Relaxed structures: Ga3Al3P4Sb2

In Ga3Al3P4Sb2, one Al atom in 9 (site 1 of 3) was replaced by Ge or In. All runs used one cell of 36 atoms, in which the atoms and the lattice relaxed.

Ge substituting for Al (site 1 of 3) in Ga3Al3P4Sb2 (Cm), 1 in 9, relaxed in r2SCAN:
36
Lattice="-6.6617 6.0604 0.0011 6.6617 6.0604 -0.0011 4.8466 0 -10.2915" pbc="T T T"
Ga 4.669 4.034 -10.253
Ga 11.334 6.06 -10.258
Ga 4.669 8.087 -10.253
P 4.21 2.015 -9.014
P 4.204 6.06 -9.026
P 4.21 10.106 -9.014
Al 1.918 2.014 -8.406
Al 1.916 6.06 -8.412
Al 1.918 10.107 -8.406
P 1.246 4.038 -7.288
P 7.904 6.06 -7.273
P 1.246 8.083 -7.288
Ga 5.544 2.041 -7.05
Ga 5.524 6.06 -7.051
Ga 5.544 10.08 -7.05
Sb 4.841 4.045 -5.563
Sb -1.821 6.06 -5.6
Sb 4.841 8.076 -5.563
Ga 2.238 4.028 -5.145
Ga 8.899 6.06 -5.118
Ga 2.238 8.093 -5.145
P 1.787 2.021 -3.885
P 1.818 6.06 -3.91
P 1.787 10.1 -3.885
Al -0.505 1.998 -3.259
Ge -0.514 6.06 -3.257
Al -0.505 10.123 -3.259
P -1.188 3.974 -2.115
P 5.486 6.06 -2.126
P -1.188 8.147 -2.115
Al 3.109 2.029 -1.912
Al 3.117 6.06 -1.908
Al 3.109 10.092 -1.912
Sb 2.415 4.042 -0.414
Sb -4.24 6.06 -0.423
Sb 2.415 8.079 -0.414

Ge substituting for Al (site 1 of 3) in Ga3Al3P4Sb2 (Cm), 1 in 9, relaxed in PBEsol:
36
Lattice="-6.6369 6.0407 -0.0009 6.6369 6.0407 0.0009 4.8255 0 -10.2612" pbc="T T T"
Ga 4.652 4.026 -10.22
Ga 11.279 6.041 -10.222
Ga 4.652 8.056 -10.22
P 4.196 2.012 -8.992
P 4.193 6.041 -8.998
P 4.196 10.069 -8.992
Al 1.912 2.008 -8.376
Al 1.909 6.041 -8.384
Al 1.912 10.073 -8.376
P 1.238 4.025 -7.266
P 1.238 8.057 -7.266
P 7.871 6.041 -7.25
Ga 5.521 2.042 -7.033
Ga 5.503 6.041 -7.028
Ga 5.521 10.039 -7.033
Sb -1.825 6.041 -5.595
Sb 4.815 4.035 -5.539
Sb 4.815 8.047 -5.539
Ga 2.217 4.015 -5.127
Ga 8.854 6.041 -5.1
Ga 2.217 8.066 -5.127
P 1.782 2.014 -3.877
P 1.799 6.041 -3.897
P 1.782 10.068 -3.877
Ge -0.521 6.041 -3.263
Al -0.501 1.996 -3.245
Al -0.501 10.086 -3.245
P -1.171 3.985 -2.114
P 5.466 6.041 -2.116
P -1.171 8.096 -2.114
Al 3.102 2.014 -1.912
Al 3.103 6.041 -1.902
Al 3.102 10.067 -1.912
Sb 2.413 4.024 -0.41
Sb -4.231 6.041 -0.417
Sb 2.413 8.057 -0.41

In substituting for Al (site 1 of 3) in Ga3Al3P4Sb2 (Cm), 1 in 9, relaxed in r2SCAN:
36
Lattice="-6.6915 6.0544 0.0029 6.6915 6.0544 -0.0029 4.871 0 -10.3394" pbc="T T T"
Ga 4.676 4.026 -10.287
Ga 11.402 6.054 -10.305
Ga 4.676 8.083 -10.287
P 4.226 2.014 -9.053
P 4.212 6.054 -9.06
P 4.226 10.095 -9.053
Al 1.92 2.014 -8.449
Al 1.922 6.054 -8.446
Al 1.92 10.095 -8.449
P 1.255 4.036 -7.314
P 7.917 6.054 -7.318
P 1.255 8.072 -7.314
Ga 5.572 2.027 -7.102
Ga 5.544 6.054 -7.091
Ga 5.572 10.082 -7.102
Sb -1.887 6.054 -5.695
Sb 4.892 4.026 -5.604
Sb 4.892 8.082 -5.604
Ga 2.293 4.021 -5.177
Ga 8.917 6.054 -5.167
Ga 2.293 8.088 -5.177
P 1.801 2.022 -3.903
P 1.937 6.054 -3.94
P 1.801 10.087 -3.903
Al -0.497 1.995 -3.276
In -0.509 6.054 -3.292
Al -0.497 10.114 -3.276
P -1.227 3.926 -2.075
P 5.533 6.054 -2.127
P -1.227 8.182 -2.075
Al 3.099 2.042 -1.905
Al 3.16 6.054 -1.911
Al 3.099 10.067 -1.905
Sb 2.4 4.053 -0.407
Sb -4.256 6.054 -0.414
Sb 2.4 8.055 -0.407

In substituting for Al (site 1 of 3) in Ga3Al3P4Sb2 (Cm), 1 in 9, relaxed in PBEsol:
36
Lattice="-6.6718 6.0361 0.0038 6.6718 6.0361 -0.0038 4.8581 0 -10.3111" pbc="T T T"
Ga 4.66 4.015 -10.257
Ga 11.367 6.036 -10.274
Ga 4.66 8.057 -10.257
P 4.219 2.008 -9.029
P 4.204 6.036 -9.036
P 4.219 10.064 -9.029
Al 1.919 2.007 -8.423
Al 1.92 6.036 -8.42
Al 1.919 10.065 -8.423
P 1.252 4.024 -7.294
P 7.892 6.036 -7.298
P 1.252 8.048 -7.294
Ga 5.559 2.022 -7.084
Ga 5.529 6.036 -7.073
Ga 5.559 10.05 -7.084
Sb -1.884 6.036 -5.679
Sb 4.877 4.015 -5.586
Sb 4.877 8.058 -5.586
Ga 2.283 4.009 -5.164
Ga 8.887 6.036 -5.154
Ga 2.283 8.063 -5.164
P 1.798 2.016 -3.898
P 1.929 6.036 -3.935
P 1.798 10.056 -3.898
Al -0.492 1.99 -3.263
In -0.507 6.036 -3.284
Al -0.492 10.083 -3.263
P -1.22 3.919 -2.07
P 5.52 6.036 -2.119
P -1.22 8.153 -2.07
Al 3.09 2.035 -1.903
Al 3.151 6.036 -1.91
Al 3.09 10.037 -1.903
Sb 2.39 4.042 -0.404
Sb -4.246 6.036 -0.41
Sb 2.39 8.031 -0.404
